Orthorhombic Ru5Ni from first principles

The starting structure is that of Ru (P6_3/mmc), with 1/6 of the Ru replaced by Ni in one ordered arrangement.

Structure relaxed by PBE in a DFT program. Relaxed separately: the machine-learned potential PET-OMat-S.

Computing times, on virtual CPUs of a shared Intel Xeon (Granite Rapids) server
Method | k-points | One run
PBE | 12×3×7 | 2.6 min on 2 CPUs
r2SCAN+rVV10 | 12×3×7 | 5.2 min on 1 CPU
PET-OMat-S | n/a | under 1 s on 1 CPU
One run is the wall time to compute the 12-atom cell from scratch, at fixed geometry with those k-points, plus any analysis of its bands, orbitals and charges, which differs between methods.

The density of states is a broadened average over interpolated bands, and can be 20% or more from the value at the Fermi level itself. The properties listed below are for a state with no moment on Ni.

The crystal is orthorhombic (Pmn21). Its primitive cell in fractional coordinates:
a, b, c = 2.711, 12.732, 4.651 Å; α, β, γ = 90°, 90°, 90°
Ni 0.5 0.3356 0.1676
Ni 0 0.6644 0.6676
Ru 0.5 0.6652 0.169
Ru 0.5 0.5 0.8302
Ru 0.5 0.1682 0.8373
Ru 0.5 0.9992 0.1674
Ru 0.5 0.8326 0.8285
Ru 0 0.5 0.3302
Ru 0 0.3348 0.669
Ru 0 0.1674 0.3285
Ru 0 0.0008 0.6674
Ru 0 0.8318 0.3373

Property | PBE | PET-OMat-S
Formation energy (eV/atom) | 0.065 | 0.069
Volume per atom (Å³) | 13.38 | 13.36
Bulk modulus (GPa) | 290 | 279
Density of states within 0.4 eV of E_F (states/eV per atom) | 1.06 | n/a
Shear modulus (GPa) | 150 | 150
Debye temperature from elasticity (K) | 501 | 501
Highest phonon at Γ (cm⁻¹) | 264 | 260

It has no band gap in PBE, and the states at the Fermi level are mainly Ru d.

At 0 K, PBE finds no imaginary vibration at the zone centre. In PBE it is unstable against its elements.